Relaxed structures: HfAsP

In HfAsP, one Hf atom in 8 was replaced by Sc, V or Zr. All runs used one cell of 24 atoms, in which the atoms and the lattice relaxed.

HfAsP (P4/nmm), relaxed in r2SCAN:
{"group": "P4/nmm", "origin": 2, "cell": {"a": 3.621, "c": 7.987}, "sites": [["As", "2c", 0.25, 0.25, 0.6172], ["Hf", "2c", 0.25, 0.25, 0.2564], ["P", "2a", 0.25, 0.75, 0]]}

HfAsP (P4/nmm), relaxed in HSE06:
{"group": "P4/nmm", "origin": 2, "cell": {"a": 3.607, "c": 7.985}, "sites": [["As", "2c", 0.25, 0.25, 0.6155], ["Hf", "2c", 0.25, 0.25, 0.2566], ["P", "2a", 0.25, 0.75, 0]]}

Sc substituting for Hf in HfAsP (P4/nmm), 1 in 8, relaxed in r2SCAN:
{"group": "I4mm", "cell": {"a": 7.221, "c": 16.066}, "sites": [["As", "2a", 0, 0, 0.3106], ["As", "2a", 0, 0, 0.8085], ["As", "4b", 0, 0.5, 0.3084], ["As", "8c", 0.2487, 0.2487, 0.6912], ["Hf", "2a", 0, 0, 0.6287], ["Hf", "4b", 0, 0.5, 0.1276], ["Hf", "8c", 0.2498, 0.2498, 0.372], ["P", "8d", 0, 0.2468, 0.9997], ["P", "8d", 0, 0.2488, 0.4997], ["Sc", "2a", 0, 0, 0.13]]}

Sc substituting for Hf in HfAsP (P4/nmm), 1 in 8, relaxed in PBEsol:
{"group": "I4mm", "cell": {"a": 7.144, "c": 15.924}, "sites": [["As", "2a", 0, 0, 0.3089], ["As", "2a", 0, 0, 0.8069], ["As", "4b", 0, 0.5, 0.3072], ["As", "8c", 0.2494, 0.2494, 0.6925], ["Hf", "2a", 0, 0, 0.6278], ["Hf", "4b", 0, 0.5, 0.1272], ["Hf", "8c", 0.2499, 0.2499, 0.3726], ["P", "8d", 0, 0.248, 0.9999], ["P", "8d", 0, 0.2501, 0.4998], ["Sc", "2a", 0, 0, 0.1284]]}

Sc substituting for Hf in HfAsP (P4/nmm), 1 in 8, relaxed in HSE06:
{"group": "I4mm", "cell": {"a": 7.192, "c": 16.046}, "sites": [["As", "2a", 0, 0, 0.31], ["As", "2a", 0, 0, 0.8081], ["As", "4b", 0, 0.5, 0.3077], ["As", "8c", 0.2492, 0.2492, 0.6916], ["Hf", "2a", 0, 0, 0.6291], ["Hf", "4b", 0, 0.5, 0.1271], ["Hf", "8c", 0.2498, 0.2498, 0.3721], ["P", "8d", 0, 0.2447, 0.9999], ["P", "8d", 0, 0.247, 0.4998], ["Sc", "2a", 0, 0, 0.1299]]}

V substituting for Hf in HfAsP (P4/nmm), 1 in 8, relaxed in r2SCAN:
{"group": "I4mm", "cell": {"a": 7.222, "c": 15.749}, "sites": [["As", "2a", 0, 0, 0.303], ["As", "2a", 0, 0, 0.8074], ["As", "4b", 0, 0.5, 0.308], ["As", "8c", 0.2423, 0.2423, 0.1908], ["Hf", "2a", 0, 0, 0.6306], ["Hf", "4b", 0, 0.5, 0.1249], ["Hf", "8c", 0.2487, 0.2487, 0.872], ["P", "8d", 0, 0.234, 0.0041], ["P", "8d", 0, 0.2371, 0.4994], ["V", "2a", 0, 0, 0.1284]]}

V substituting for Hf in HfAsP (P4/nmm), 1 in 8, relaxed in PBEsol:
{"group": "I4mm", "cell": {"a": 7.137, "c": 15.646}, "sites": [["As", "2a", 0, 0, 0.302], ["As", "2a", 0, 0, 0.8059], ["As", "4b", 0, 0.5, 0.3069], ["As", "8c", 0.2426, 0.2426, 0.1919], ["Hf", "2a", 0, 0, 0.629], ["Hf", "4b", 0, 0.5, 0.1255], ["Hf", "8c", 0.2485, 0.2485, 0.8727], ["P", "8d", 0, 0.2387, 0.004], ["P", "8d", 0, 0.2426, 0.4994], ["V", "2a", 0, 0, 0.1266]]}

V substituting for Hf in HfAsP (P4/nmm), 1 in 8, relaxed in HSE06:
{"group": "I4mm", "cell": {"a": 7.199, "c": 15.711}, "sites": [["As", "2a", 0, 0, 0.3016], ["As", "2a", 0, 0, 0.8066], ["As", "4b", 0, 0.5, 0.3067], ["As", "8c", 0.241, 0.241, 0.1914], ["Hf", "2a", 0, 0, 0.6307], ["Hf", "4b", 0, 0.5, 0.1249], ["Hf", "8c", 0.2486, 0.2486, 0.8719], ["P", "8d", 0, 0.233, 0.0045], ["P", "8d", 0, 0.2364, 0.4994], ["V", "2a", 0, 0, 0.1288]]}

Zr substituting for Hf in HfAsP (P4/nmm), 1 in 8, relaxed in r2SCAN (doubtful: the cells may differ in a second way, such as a distortion that only some of them made, so their differences needn't come from the stated change):
{"group": "I4mm", "cell": {"a": 7.257, "c": 15.987}, "sites": [["As", "2a", 0, 0, 0.3092], ["As", "2a", 0, 0, 0.8083], ["As", "4b", 0, 0.5, 0.309], ["As", "8c", 0.2489, 0.2489, 0.6914], ["Hf", "2a", 0, 0, 0.6258], ["Hf", "4b", 0, 0.5, 0.1305], ["Hf", "8c", 0.25, 0.25, 0.3718], ["P", "8d", 0, 0.26, 0.4999], ["P", "8d", 0, 0.2604, 0.9997], ["Zr", "2a", 0, 0, 0.1262]]}

Zr substituting for Hf in HfAsP (P4/nmm), 1 in 8, relaxed in PBEsol:
{"group": "I4mm", "cell": {"a": 7.168, "c": 15.875}, "sites": [["As", "2a", 0, 0, 0.308], ["As", "2a", 0, 0, 0.8074], ["As", "4b", 0, 0.5, 0.3076], ["As", "8c", 0.2491, 0.2491, 0.6928], ["Hf", "2a", 0, 0, 0.6269], ["Hf", "4b", 0, 0.5, 0.128], ["Hf", "8c", 0.25, 0.25, 0.3724], ["P", "8d", 0, 0.2519, 0.4999], ["P", "8d", 0, 0.2523, 0.9997], ["Zr", "2a", 0, 0, 0.1273]]}

Zr substituting for Hf in HfAsP (P4/nmm), 1 in 8, relaxed in HSE06 (doubtful: the cells may differ in a second way, such as a distortion that only some of them made, so their differences needn't come from the stated change):
{"group": "I4mm", "cell": {"a": 7.231, "c": 15.965}, "sites": [["As", "2a", 0, 0, 0.308], ["As", "2a", 0, 0, 0.8073], ["As", "4b", 0, 0.5, 0.3086], ["As", "8c", 0.2494, 0.2494, 0.6919], ["Hf", "2a", 0, 0, 0.6255], ["Hf", "4b", 0, 0.5, 0.1308], ["Hf", "8c", 0.25, 0.25, 0.8719], ["P", "8d", 0, 0.2614, 0.9999], ["P", "8d", 0, 0.2615, 0.5], ["Zr", "2a", 0, 0, 0.1257]]}
